Trigonal TiMoReSe6 from first principles

The starting structure is that of MoSe2 (R3m), with 1/3 of the Mo replaced by Ti and 1/3 of the Mo replaced by Re in one ordered arrangement.

Method
We optimised the atoms and lattice with plane-wave r2SCAN+rVV10 in our DFT code, keeping the symmetry. We then ran the hybrid HSE06 (our DFT code) on the result.

Computing times, on virtual CPUs of a shared AMD EPYC server
Method | k-points | One run
r2SCAN+rVV10 (our DFT code) | 11×11×2 | 2.1 min on 2 CPUs
r2SCAN+rVV10 (VASP) | 11×11×2 | not given
LAK (VASP) | 11×11×2 | not given
HSE06 (our DFT code) | 10×10×2 | 3.2 min on 12 CPUs
One run is the wall time to compute the 9-atom cell from scratch, at fixed geometry with those k-points, plus any analysis of its bands, orbitals and charges, which differs between methods.

A machine-learned potential finds that this structure, once disturbed, distorts and gains at least 18 meV per atom. r2SCAN+rVV10 tends to overstate a metal's moments. HSE06 tends to make a metal's bands too wide and its moments too large, so a GGA is often nearer to measurement. The density of states is a broadened average over interpolated bands, and can be 20% or more from the value at the Fermi level itself. Bulk TiMoReSe6 was computed with parallel spins. At its relaxed geometry under rVV10, one antiparallel start ends within 15 meV per magnetic atom, so the true order is left open. That test may not hold for r2SCAN+rVV10, which finds much larger moments.

Structure
{"space_group": "P3m1 (No. 156)", "abc_angstrom": [3.39, 3.39, 18.914], "angles": [90, 90, 120], "sites": [["Ti", "1b", 0.3333, 0.6667, 0.3304], ["Se", "1a", 0, 0, 0.4155], ["Se", "1a", 0, 0, 0.2442], ["Se", "1c", 0.6667, 0.3333, 0.7534], ["Se", "1c", 0.6667, 0.3333, 0.5811], ["Se", "1b", 0.3333, 0.6667, 0.0863], ["Se", "1b", 0.3333, 0.6667, 0.9197], ["Mo", "1a", 0, 0, 0.6675], ["Re", "1c", 0.6667, 0.3333, 0.0028]]}

Properties
Formation energy (eV/atom): r2SCAN+rVV10 gives −0.693
Spin moment per atom (μB): r2SCAN+rVV10 gives 0.08, HSE06 gives 0.08
Volume per atom (Å³): r2SCAN+rVV10 gives 20.91
Density of states at E_F (states/eV per atom): r2SCAN+rVV10 gives 0.37, HSE06 gives 0.27

It has no band gap in r2SCAN+rVV10, and the states at the Fermi level are mainly Ti d and Re d. It has none in HSE06 either. r2SCAN-L in the program VASP has no result, as it failed a test of convergence. The hybrid HISS in our DFT code has no result, as its electronic state failed the program's own checks.